Relaxed structures: ScSbSe2Te

In a sheet of ScSbSe2Te, every Sb atom was replaced by As, In or Bi. Each began in the structure of ScSbSe2Te, and the atoms and the in-plane lattice relaxed within its symmetry.

A sheet of ScSbSe2Te, relaxed in PBE (GPAW):
5
Lattice="4.0488 0 0 -2.0244 3.5063 0 0 0 19.8062" pbc="T T F"
Te 0 0 6.519
Sc 0 2.338 8.125
Se 2.024 1.169 9.789
Sb 0 0 11.764
Se 0 2.338 13.287

A sheet of ScAsSe2Te, relaxed in PBE (GPAW):
5
Lattice="3.9173 0 0 -1.9586 3.3925 0 0 0 19.56" pbc="T T F"
Te 0 0 6.409
Sc 0 2.262 8.095
Se 1.959 1.131 9.793
As 0 0 11.608
Se 0 2.262 12.975

A sheet of ScInSe2Te, unstable to distortion according to a learned potential, relaxed in PBE (GPAW):
5
Lattice="4.0121 0 0 -2.0061 3.4746 0 0 0 19.8204" pbc="T T F"
Te 0 0 6.546
Sc 0 2.316 8.162
Se 2.006 1.158 9.884
In 0 0 11.801
Se 0 2.316 13.135

A sheet of ScBiSe2Te, relaxed in PBE (GPAW):
5
Lattice="4.1068 0 0 -2.0534 3.5566 0 0 0 20.0925" pbc="T T F"
Te 0 0 6.66
Sc 0 2.371 8.233
Se 2.053 1.186 9.88
Bi 0 0 11.928
Se 0 2.371 13.507

A sheet of ScAsSe2Te, held on the lattice of ScSbSe2Te, relaxed in PBE (GPAW):
5
Lattice="4.0489 0 0 -2.0245 3.5065 0 0 0 19.8062" pbc="T T F"
Te 0 0 6.635
Sc 0 2.338 8.253
Se 2.024 1.169 9.9
As 0 0 11.696
Se 0 2.338 13.001
